Computed properties of Cu2InGa2 (P63/mmc)

Cu2InGa2 was modelled from Au2InGa2 (P63/mmc) by replacing Au by Cu.

The geometry is from r2SCAN (VASP, 500 eV cutoff) under symmetry constraints. Values from the machine-learned potential PET-OMat-S follow a separate relaxation.

Computing times, on virtual CPUs of a shared Intel Xeon server
Method | k-points | One run
r2SCAN (VASP) | 9×9×3 | not given
r2SCAN (GPAW) | 9×9×3 | 77 s on 8 CPUs
mBEEF (VASP) | 9×9×3 | not given
PET-OMat-S | n/a | under 1 s on 1 CPU
One run is the wall time to compute the 10-atom cell from scratch, at fixed geometry with those k-points, plus any analysis of its bands, orbitals and charges, which differs between methods.

The density of states is a broadened average over interpolated bands, and can be 20% or more from the value at the Fermi level itself.

Property | r2SCAN | PET-OMat-S
Formation energy (eV/atom) | −0.037 | −0.021
Volume per atom (Å³) | 17.03 | 17.78
Bulk modulus (GPa) | n/a | 69
Density of states at E_F (states/eV per atom) | 0.34 | n/a

It has no band gap in r2SCAN.

At 0 K, PET-OMat-S finds no imaginary vibration in a supercell of 40 atoms.

data_Cu2InGa2
_symmetry_space_group_name_H-M 'P63/mmc'
_symmetry_Int_Tables_number 194
_cell_length_a 4.014
_cell_length_b 4.014
_cell_length_c 12.203
_cell_angle_alpha 90
_cell_angle_beta 90
_cell_angle_gamma 120
loop_
_atom_site_label
_atom_site_fract_x
_atom_site_fract_y
_atom_site_fract_z
Ga1 0.6667 0.3333 0.0615
In1 0 0 0.25
Cu1 0.3333 0.6667 0.1428